Magnetic moments of GdAu3Pb6 (Cmcm)

The starting structure is that of BaRh3Pb6 (Cmcm), with Ba replaced by Gd, and Rh replaced by Au.

VASP relaxed the atoms and the lattice in PBE+U, with PBE PAW potentials (Gd, Au, Pb_d), a 520 eV cutoff, Gaussian smearing of 0.1 eV, U = 6 eV on Gd f and 3×3×7 k-points along the computed cell's own vectors. The spins are collinear and spin–orbit coupling is left out, so no moment has an orbital part. An atom's moment is the part within a sphere round it, so the atoms' moments needn't add up to the cell's. In a test, a search of spin orders like the one below ended with antiparallel spins for three in four known antiferromagnets, and with parallel ones for seven in eight ferromagnets.

Computing times, on virtual CPUs of a shared Intel Xeon server
Method | k-points | Work | Runs | Total CPU time
PBE+U (VASP) | 3×3×7 | 1 cell of 20 atoms, relaxed | 12 | 50 h
A total includes any relaxation, mostly from another method's geometry, and further runs for band edges, spin states, other properties or references, whose cells and meshes can differ.

A machine-learned potential finds that the relaxed structure, once disturbed, distorts and gains about 84 meV per atom or more. The atoms moved far, or the cell changed much in shape, as it relaxed. So its bonds may not be those of the starting structure. The PBE+U formation energy is against the pure elements, each relaxed by the same method, and has no fitted corrections. In a test on known compounds, such values lay typically 0.05 eV per atom from measured enthalpies, and over 0.18 in one case of ten. It doesn't show whether the crystal is stable against other compounds.

The crystal is orthorhombic (Cmcm). Its 20-atom cell in fractional coordinates:
a, b, c = 15.844, 15.844, 3.884 Å; α, β, γ = 90°, 90°, 143.98°
Gd 0.5499 0.4501 0.75
Gd 0.4501 0.5499 0.25
Au 0.9874 0.4187 0.25
Au 0.9626 0.0374 0.25
Au 0.0126 0.5813 0.75
Au 0.0374 0.9626 0.75
Au 0.4187 0.9874 0.75
Au 0.5813 0.0126 0.25
Pb 0.7305 0.8275 0.75
Pb 0.8275 0.7305 0.25
Pb 0.1725 0.2695 0.75
Pb 0.5191 0.8272 0.75
Pb 0.1728 0.4809 0.75
Pb 0.8272 0.5191 0.25
Pb 0.2695 0.1725 0.25
Pb 0.7464 0.2536 0.75
Pb 0.2536 0.7464 0.25
Pb 0.1404 0.8596 0.75
Pb 0.8596 0.1404 0.25
Pb 0.4809 0.1728 0.25

Spin moments in μB, in the same order of atoms:
PBE+U: 7.10 7.10 0.00 0.00 0.00 0.00 0.00 0.00 0.00 0.00 0.00 0.00 0.00 0.00 0.00 0.00 0.00 0.00 0.00 0.00

Net spin moment of the 20-atom cell: PBE+U gives 15.37 μB
Formation energy: PBE+U gives −0.037 eV/atom
Volume: PBE+U gives 28.67 Å³ per atom

In PBE+U the state given has parallel spins, and no gap or one of under 0.1 eV. Its spins started with sizes of 7 μB on Gd. The crystal was first relaxed from a start with parallel spins, and one other pattern of signs was then tried at that geometry. The first state is the one given. The other had antiparallel spins that cancel, and lay 25 meV per atom of Gd above it. An order that wasn't tried may lie lower. The relaxation kept the symmetry of the atoms and their starting spins. Any distortions of under 0.02 Å were then averaged out.